Relaxed structures: NiAl5

Films of NiAl5 with (11-20) faces were cut to different thicknesses. Each has the bulk's composition, and bare surfaces. The in-plane lattice was held at the bulk's, and all atoms relaxed.

The (11-20) surface of NiAl5 (P-3m1), 4.2 Å film, relaxed in r2SCAN:
18
Lattice="12.9896 0 0 0 4.8488 0 0 0 15.8121" pbc="T T F"
Al 1.847 0.781 6.492
Al 8.809 0.762 6.499
Al 6.495 2.424 6.505
Al 4.18 4.087 6.499
Al 11.143 4.068 6.492
Ni 0 2.424 6.689
Ni 0 0 7.906
Al 6.495 0 7.906
Al 4.178 1.64 7.906
Al 11.114 1.622 7.906
Al 1.876 3.227 7.906
Al 8.812 3.209 7.906
Ni 0 2.424 9.123
Al 1.847 0.781 9.32
Al 8.809 0.762 9.313
Al 6.495 2.424 9.307
Al 4.18 4.087 9.313
Al 11.143 4.068 9.32

The (11-20) surface of NiAl5 (P-3m1), 4.2 Å film, relaxed in PBEsol:
18
Lattice="12.9915 0 0 0 4.8705 0 0 0 15.8121" pbc="T T F"
Al 1.823 0.801 6.478
Al 8.819 0.75 6.49
Al 6.496 2.435 6.498
Al 4.173 4.12 6.49
Al 11.169 4.069 6.478
Ni 0 2.435 6.704
Ni 0 0 7.906
Al 6.496 0 7.906
Al 11.117 1.604 7.906
Al 4.171 1.66 7.906
Al 8.82 3.21 7.906
Al 1.874 3.266 7.906
Ni 0 2.435 9.108
Al 1.823 0.801 9.334
Al 8.819 0.75 9.322
Al 6.496 2.435 9.314
Al 4.173 4.12 9.322
Al 11.169 4.069 9.334

The (11-20) surface of NiAl5 (P-3m1), 5.6 Å film, relaxed in r2SCAN:
24
Lattice="12.9896 0 0 0 4.8488 0 0 0 17.2182" pbc="T T F"
Al 1.837 0.836 6.511
Al 8.793 0.765 6.516
Al 6.495 2.424 6.5
Al 11.153 4.013 6.511
Al 4.197 4.084 6.516
Ni 0 2.424 6.854
Ni 0 0 7.812
Al 6.495 0 7.864
Al 4.186 1.647 7.865
Al 11.104 1.568 7.883
Al 8.804 3.202 7.865
Al 1.886 3.281 7.883
Al 1.886 0.857 9.335
Al 11.104 3.992 9.335
Al 8.804 0.778 9.353
Ni 0 2.424 9.406
Al 6.495 2.424 9.354
Al 4.186 4.071 9.353
Ni 0 0 10.364
Al 6.495 0 10.718
Al 11.153 1.588 10.707
Al 4.197 1.659 10.702
Al 8.793 3.189 10.702
Al 1.837 3.261 10.707

The (11-20) surface of NiAl5 (P-3m1), 5.6 Å film, relaxed in PBEsol:
24
Lattice="12.9915 0 0 0 4.8705 0 0 0 17.2182" pbc="T T F"
Al 8.805 0.759 6.497
Al 1.81 0.86 6.478
Al 6.496 2.435 6.481
Al 11.181 4.011 6.478
Al 4.186 4.112 6.497
Ni 0 2.435 6.883
Ni 0 0 7.805
Al 6.496 0 7.859
Al 11.109 1.551 7.892
Al 4.18 1.665 7.852
Al 8.812 3.205 7.852
Al 1.882 3.319 7.892
Al 1.882 0.884 9.327
Al 11.109 3.987 9.327
Al 8.812 0.77 9.366
Ni 0 2.435 9.413
Al 6.496 2.435 9.359
Al 4.18 4.1 9.366
Ni 0 0 10.335
Al 6.496 0 10.737
Al 11.181 1.575 10.74
Al 4.186 1.677 10.721
Al 8.805 3.194 10.721
Al 1.81 3.295 10.74

The (11-20) surface of NiAl5 (P-3m1), 7.0 Å film, relaxed in r2SCAN:
30
Lattice="12.9896 0 0 0 4.8488 0 0 0 18.6242" pbc="T T F"
Al 8.774 0.77 6.544
Al 1.836 0.853 6.5
Al 6.495 2.424 6.545
Al 11.153 3.996 6.5
Al 4.215 4.079 6.544
Ni 0 2.424 6.831
Ni 0 0 7.846
Al 6.495 0 7.899
Al 4.179 1.629 7.898
Al 11.096 1.576 7.875
Al 8.811 3.22 7.898
Al 1.894 3.272 7.875
Al 1.81 0.846 9.312
Al 8.808 0.783 9.312
Ni 0 2.424 9.312
Al 6.495 2.424 9.312
Al 11.179 4.003 9.312
Al 4.182 4.065 9.312
Al 6.495 0 10.725
Al 4.179 1.629 10.727
Al 11.096 1.576 10.749
Al 8.811 3.22 10.727
Al 1.894 3.272 10.749
Ni 0 0 10.778
Ni 0 2.424 11.793
Al 8.774 0.77 12.08
Al 1.836 0.853 12.125
Al 6.495 2.424 12.079
Al 11.153 3.996 12.125
Al 4.215 4.079 12.08

The (11-20) surface of NiAl5 (P-3m1), 7.0 Å film, relaxed in PBEsol:
30
Lattice="12.9915 0 0 0 4.8705 0 0 0 18.6242" pbc="T T F"
Al 8.785 0.761 6.523
Al 1.812 0.873 6.474
Al 6.496 2.435 6.529
Al 11.18 3.998 6.474
Al 4.207 4.11 6.523
Ni 0 2.435 6.842
Ni 0 0 7.846
Al 6.496 0 7.886
Al 4.169 1.647 7.886
Al 11.104 1.569 7.87
Al 8.822 3.224 7.886
Al 1.888 3.301 7.87
Al 8.81 0.776 9.312
Al 1.799 0.858 9.312
Ni 0 2.435 9.312
Al 6.496 2.435 9.312
Al 11.193 4.013 9.312
Al 4.182 4.094 9.312
Al 6.496 0 10.739
Al 4.169 1.647 10.739
Al 8.822 3.224 10.739
Ni 0 0 10.778
Al 11.104 1.569 10.754
Al 1.888 3.301 10.754
Ni 0 2.435 11.782
Al 8.785 0.761 12.102
Al 6.496 2.435 12.095
Al 4.207 4.11 12.102
Al 1.812 0.873 12.15
Al 11.18 3.998 12.15

The (11-20) surface of NiAl5 (P-3m1), 8.4 Å film, relaxed in r2SCAN:
36
Lattice="12.9896 0 0 0 4.8488 0 0 0 20.0302" pbc="T T F"
Al 1.798 0.858 6.529
Al 11.192 3.991 6.529
Al 8.812 0.763 6.603
Al 6.495 2.424 6.624
Al 4.178 4.086 6.603
Ni 0 2.424 6.843
Ni 0 0 7.938
Al 6.495 0 7.914
Al 4.146 1.636 7.88
Al 11.123 1.57 7.902
Al 8.843 3.213 7.88
Al 1.867 3.278 7.902
Al 1.853 0.857 9.31
Al 11.137 3.992 9.31
Al 8.825 0.786 9.35
Ni 0 2.424 9.392
Al 6.495 2.424 9.354
Al 4.164 4.063 9.35
Ni 0 0 10.638
Al 6.495 0 10.676
Al 4.164 1.638 10.68
Al 11.137 1.567 10.72
Al 8.825 3.211 10.68
Al 1.853 3.282 10.72
Al 1.867 0.854 12.128
Ni 0 2.424 12.092
Al 6.495 2.424 12.116
Al 11.123 3.995 12.128
Al 8.843 0.789 12.151
Al 4.146 4.06 12.151
Ni 0 0 13.188
Al 6.495 0 13.407
Al 4.178 1.662 13.427
Al 8.812 3.187 13.427
Al 11.192 1.566 13.501
Al 1.798 3.282 13.501

The (11-20) surface of NiAl5 (P-3m1), 8.4 Å film, relaxed in PBEsol:
36
Lattice="12.9915 0 0 0 4.8705 0 0 0 20.0302" pbc="T T F"
Al 1.77 0.87 6.508
Al 11.221 4.001 6.508
Al 8.825 0.759 6.588
Al 6.496 2.435 6.611
Al 4.166 4.112 6.588
Ni 0 2.435 6.871
Ni 0 0 7.942
Al 6.496 0 7.898
Al 11.126 1.561 7.903
Al 4.136 1.652 7.859
Al 8.855 3.219 7.859
Al 1.865 3.31 7.903
Al 8.832 0.782 9.35
Al 1.843 0.873 9.303
Al 11.148 3.998 9.303
Al 4.16 4.089 9.35
Ni 0 2.435 9.396
Al 6.496 2.435 9.351
Ni 0 0 10.634
Al 6.496 0 10.679
Al 11.148 1.563 10.727
Al 4.16 1.653 10.681
Al 8.832 3.217 10.681
Al 1.843 3.308 10.727
Al 1.865 0.874 12.127
Ni 0 2.435 12.088
Al 6.496 2.435 12.132
Al 11.126 3.996 12.127
Al 8.855 0.784 12.171
Al 4.136 4.087 12.171
Ni 0 0 13.16
Al 6.496 0 13.419
Al 4.166 1.676 13.442
Al 8.825 3.194 13.442
Al 11.221 1.565 13.523
Al 1.77 3.305 13.523
